Relaxed structures: Ba2YPdO6

In Ba2YPdO6, every Y atom was replaced by La or Lu. Each began in the structure of Ba2YPdO6, and the atoms and the lattice relaxed within its symmetry.

Ba2YPdO6 (Fm-3m), relaxed in vdW-DF3-opt1 (Quantum ESPRESSO):
{"group": "Fm-3m", "cell": {"a": 8.317}, "sites": [["Ba", "8c", 0.25, 0.25, 0.25], ["O", "24e", 0, 0, 0.2629], ["Pd", "4b", 0, 0, 0.5], ["Y", "4a", 0, 0, 0]]}

Ba2YPdO6 (Fm-3m), relaxed in r2SCAN+rVV10 (our DFT code):
{"group": "Fm-3m", "cell": {"a": 8.317}, "sites": [["Ba", "8c", 0.25, 0.25, 0.25], ["O", "24e", 0, 0, 0.2636], ["Pd", "4b", 0, 0, 0.5], ["Y", "4a", 0, 0, 0]]}

Ba2LaPdO6 (Fm-3m), relaxed in PBEsol (our DFT code):
{"group": "Fm-3m", "cell": {"a": 8.494}, "sites": [["Ba", "8c", 0.25, 0.25, 0.25], ["La", "4a", 0, 0, 0], ["O", "24e", 0, 0, 0.2696], ["Pd", "4b", 0, 0, 0.5]]}

Ba2LaPdO6 (Fm-3m), relaxed in vdW-DF3-opt1 (Quantum ESPRESSO):
{"group": "Fm-3m", "cell": {"a": 8.532}, "sites": [["Ba", "8c", 0.25, 0.25, 0.25], ["La", "4a", 0, 0, 0], ["O", "24e", 0, 0, 0.2695], ["Pd", "4b", 0, 0, 0.5]]}

Ba2LaPdO6 (Fm-3m), relaxed in r2SCAN+rVV10 (our DFT code):
{"group": "Fm-3m", "cell": {"a": 8.53}, "sites": [["Ba", "8c", 0.25, 0.25, 0.25], ["La", "4a", 0, 0, 0], ["O", "24e", 0, 0, 0.2701], ["Pd", "4b", 0, 0, 0.5]]}

Ba2LuPdO6 (Fm-3m), relaxed in PBEsol (our DFT code):
{"group": "Fm-3m", "cell": {"a": 8.22}, "sites": [["Ba", "8c", 0.25, 0.25, 0.25], ["Lu", "4a", 0, 0, 0], ["O", "24e", 0, 0, 0.2606], ["Pd", "4b", 0, 0, 0.5]]}

Ba2LuPdO6 (Fm-3m), relaxed in r2SCAN+rVV10 (our DFT code):
{"group": "Fm-3m", "cell": {"a": 8.245}, "sites": [["Ba", "8c", 0.25, 0.25, 0.25], ["Lu", "4a", 0, 0, 0], ["O", "24e", 0, 0, 0.2606], ["Pd", "4b", 0, 0, 0.5]]}
